Relaxed structures: BaRu4Sb12

In BaRu4Sb12, one Ru atom in 8 was replaced by Mn, Co or Os. All runs used one cell of 34 atoms, in which the atoms and the lattice relaxed.

BaRu4Sb12 (Im-3), relaxed in r2SCAN:
{"group": "Im-3", "cell": {"a": 9.379}, "sites": [["Ba", "2a", 0, 0, 0], ["Ru", "8c", 0.25, 0.25, 0.25], ["Sb", "24g", 0, 0.3444, 0.1597]]}

Mn substituting for Ru in BaRu4Sb12 (Im-3), 1 in 8, spin-polarized, relaxed in r2SCAN:
{"group": "R-3", "cell": {"a": 13.303, "c": 16.257}, "sites": [["Ba", "6c", 0, 0, 0.2485], ["Mn", "3b", 0, 0, 0.5], ["Ru", "3a", 0, 0, 0], ["Ru", "9d", 0, 0.5, 0.5], ["Ru", "9e", 0, 0.5, 0], ["Sb", "18f", 0.0083, 0.176, 0.0821], ["Sb", "18f", 0.0102, 0.1818, 0.5845], ["Sb", "18f", 0.0509, 0.605, 0.3554], ["Sb", "18f", 0.0528, 0.606, 0.8555]]}

Mn substituting for Ru in BaRu4Sb12 (Im-3), 1 in 8, spin-polarized, relaxed in PBEsol:
{"group": "R-3", "cell": {"a": 13.181, "c": 16.108}, "sites": [["Ba", "6c", 0, 0, 0.2487], ["Mn", "3b", 0, 0, 0.5], ["Ru", "3a", 0, 0, 0], ["Ru", "9d", 0, 0.5, 0.5], ["Ru", "9e", 0, 0.5, 0], ["Sb", "18f", 0.0078, 0.1756, 0.0821], ["Sb", "18f", 0.0084, 0.1776, 0.5833], ["Sb", "18f", 0.0514, 0.6057, 0.3556], ["Sb", "18f", 0.0525, 0.6062, 0.8558]]}

Co substituting for Ru in BaRu4Sb12 (Im-3), 1 in 8, relaxed in r2SCAN:
{"group": "R-3", "cell": {"a": 13.212, "c": 16.235}, "sites": [["Ba", "6c", 0, 0, 0.2482], ["Co", "3b", 0, 0, 0.5], ["Ru", "3a", 0, 0, 0], ["Ru", "9d", 0, 0.5, 0.5], ["Ru", "9e", 0, 0.5, 0], ["Sb", "18f", 0.0076, 0.1725, 0.5814], ["Sb", "18f", 0.0091, 0.1768, 0.082], ["Sb", "18f", 0.0496, 0.6045, 0.8549], ["Sb", "18f", 0.0512, 0.6052, 0.3551]]}

Co substituting for Ru in BaRu4Sb12 (Im-3), 1 in 8, relaxed in PBEsol:
{"group": "R-3", "cell": {"a": 13.105, "c": 16.109}, "sites": [["Ba", "6c", 0, 0, 0.248], ["Co", "3b", 0, 0, 0.5], ["Ru", "3a", 0, 0, 0], ["Ru", "9d", 0, 0.5, 0.5], ["Ru", "9e", 0, 0.5, 0], ["Sb", "18f", 0.0067, 0.1711, 0.5813], ["Sb", "18f", 0.0085, 0.1762, 0.0821], ["Sb", "18f", 0.0498, 0.6048, 0.8552], ["Sb", "18f", 0.0515, 0.6056, 0.3555]]}

Os substituting for Ru in BaRu4Sb12 (Im-3), 1 in 8, relaxed in r2SCAN:
{"group": "R-3", "cell": {"a": 13.269, "c": 16.25}, "sites": [["Ba", "6c", 0, 0, 0.2499], ["Os", "3b", 0, 0, 0.5], ["Ru", "3a", 0, 0, 0], ["Ru", "9d", 0, 0.5, 0.5], ["Ru", "9e", 0, 0.5, 0], ["Sb", "18f", 0.0083, 0.1763, 0.0819], ["Sb", "18f", 0.0084, 0.1763, 0.5825], ["Sb", "18f", 0.0505, 0.6052, 0.8551], ["Sb", "18f", 0.0507, 0.6051, 0.3551]]}

Os substituting for Ru in BaRu4Sb12 (Im-3), 1 in 8, relaxed in PBEsol:
{"group": "R-3", "cell": {"a": 13.17, "c": 16.122}, "sites": [["Ba", "6c", 0, 0, 0.25], ["Os", "3b", 0, 0, 0.5], ["Ru", "3a", 0, 0, 0], ["Ru", "9d", 0, 0.5, 0.5], ["Ru", "9e", 0, 0.5, 0], ["Sb", "18f", 0.0077, 0.1756, 0.082], ["Sb", "18f", 0.0079, 0.1761, 0.5826], ["Sb", "18f", 0.051, 0.6055, 0.3555], ["Sb", "18f", 0.051, 0.6057, 0.8556]]}
